Triclinic Sn6H16O4P2 from first principles

This crystal was derived from C6H16O4P2 (P-1) by replacing C by Sn.

How was it computed?
Structure relaxed by rVV10 in our DFT code. Also run on that structure: the hybrid HSE06+D3(BJ) (our DFT code).

Computing times, on virtual CPUs of a shared AMD EPYC server
Method | k-points | One run
rVV10 (our DFT code) | 3×3×2 | 41 s on 1 CPU
r2SCAN+D3(BJ) (GPAW) | 3×3×2 | not given
DD-RSH-CAM (our DFT code) | 2×2×1 | 54 s on 1 CPU
HSE06+D3(BJ) (our DFT code) | 3×3×2 | 62 s on 2 CPUs
One run is the wall time to compute the 28-atom cell from scratch, at fixed geometry with those k-points, plus any analysis of its bands, orbitals and charges, which differs between methods. One run of DD-RSH-CAM (our DFT code) leaves out the run for its permittivity. Semilocal runs correct the energies, forces and stresses of HSE06+D3(BJ) (our DFT code) for a coarse k-mesh, and a single run's time leaves them out.

An atom moved by 1.3 Å as the cell relaxed, so its bonds may not be those that it was built with. The cell's proportions changed by 30% as it relaxed. The formation energy's elemental references include orthorhombic P. The HSE06+D3(BJ) k-mesh is coarse, which can put its gap about 0.05 eV off.

What does the calculation predict?
Property | Method and value
Band gap (eV) | rVV10 gives 1.97, HSE06+D3(BJ) gives 2.96
Formation energy (eV/atom) | rVV10 gives −0.200
Volume per atom (Å³) | rVV10 gives 15.00
Bulk modulus (GPa) | rVV10 gives 12

In rVV10 the gap is indirect. The hybrid DD-RSH-CAM in our DFT code disagrees on the band gap, giving 3.80 eV. The machine-learned potential SevenNet-0+D3(BJ) has no result, as it relaxes the crystal to another structure.

What is known of its stability?
At 0 K, rVV10 finds no imaginary vibration at the zone centre.

Where are the atoms?
The crystal is triclinic, P-1 (No. 2), with a = 5.191 Å, b = 7.458 Å, c = 11.516 Å, α = 93.9°, β = 101.5°, γ = 104.4°. Its sites are H 2i (0.109, 0.209, 0.0445), 2i (0.080, 0.946, 0.1202), 2i (0.113, 0.189, 0.3671), 2i (0.775, 0.365, 0.2036), 2i (0.396, 0.614, 0.0061), 2i (0.364, 0.008, 0.8604), 2i (0.003, 0.853, 0.3861), 2i (0.730, 0.315, 0.4324); Sn 2i (0.097, 0.338, 0.2579), 2i (0.431, 0.768, 0.1304), 2i (0.683, 0.177, 0.5467); O 2i (0.192, 0.188, 0.1268), 2i (0.045, 0.808, 0.1070); P 2i (0.511, 0.621, 0.3223).